Relaxed structures: Co3Pt2Pd

A uniaxial stress strained Co3Pt2Pd along [110]. Positive strain is tensile. The atoms and the rest of the lattice relaxed, so that the only stress is the imposed one.

Co3Pt2Pd (P4/mmm), -1.6% uniaxial strain along [110], spin-polarized, relaxed in PBEsol (VASP):
{"group": "Cmmm", "cell": {"a": 3.688, "b": 3.775, "c": 11.025}, "sites": [["Co", "2a", 0, 0, 0], ["Co", "4k", 0, 0, 0.3336], ["Pd", "2c", 0, 0.5, 0.5], ["Pt", "4l", 0, 0.5, 0.1675]]}

Co3Pt2Pd (P4/mmm), -0.8% uniaxial strain along [110], spin-polarized, relaxed in PBEsol (VASP):
{"group": "Cmmm", "cell": {"a": 3.718, "b": 3.761, "c": 10.997}, "sites": [["Co", "2a", 0, 0, 0], ["Co", "4k", 0, 0, 0.3336], ["Pd", "2c", 0, 0.5, 0.5], ["Pt", "4l", 0, 0.5, 0.1675]]}

Co3Pt2Pd (P4/mmm), +0.8% uniaxial strain along [110], spin-polarized, relaxed in PBEsol (VASP):
{"group": "Cmmm", "cell": {"a": 3.734, "b": 3.778, "c": 10.945}, "sites": [["Co", "2a", 0, 0, 0], ["Co", "4k", 0, 0, 0.3336], ["Pd", "2c", 0, 0.5, 0.5], ["Pt", "4l", 0, 0.5, 0.1675]]}

Co3Pt2Pd (P4/mmm), +1.6% uniaxial strain along [110], spin-polarized, relaxed in PBEsol (VASP):
{"group": "Cmmm", "cell": {"a": 3.722, "b": 3.808, "c": 10.922}, "sites": [["Co", "2a", 0, 0, 0], ["Co", "4k", 0, 0, 0.3336], ["Pd", "2c", 0, 0.5, 0.5], ["Pt", "4l", 0, 0.5, 0.1675]]}

Co3Pt2Pd (P4/mmm), +1.6% uniaxial strain along [110], other dimensions held, spin-polarized, relaxed in PBEsol (VASP):
{"group": "Cmmm", "cell": {"a": 3.748, "b": 3.808, "c": 10.97}, "sites": [["Co", "2a", 0, 0, 0], ["Co", "4k", 0, 0, 0.3334], ["Pd", "2c", 0, 0.5, 0.5], ["Pt", "4l", 0, 0.5, 0.1674]]}
